Relaxed structures: AlB3N3P

In AlB3N3P, every P atom was replaced by As or Sb. Each began in the structure of AlB3N3P, and the atoms and the lattice relaxed within its symmetry.

AlB3N3As (Imm2), held on the lattice of AlB3N3P, relaxed in rev-vdW-DF2 (Quantum ESPRESSO):
{"group": "Imm2", "cell": {"a": 5.706, "b": 6.45, "c": 4.972}, "sites": [["Al", "2b", 0, 0.5, 0.2696], ["As", "2a", 0, 0, 0.0648], ["B", "2a", 0, 0, 0.6745], ["B", "4c", 0.2202, 0.5, 0.7792], ["N", "2b", 0, 0.5, 0.6409], ["N", "4c", 0.2336, 0, 0.5626]]}
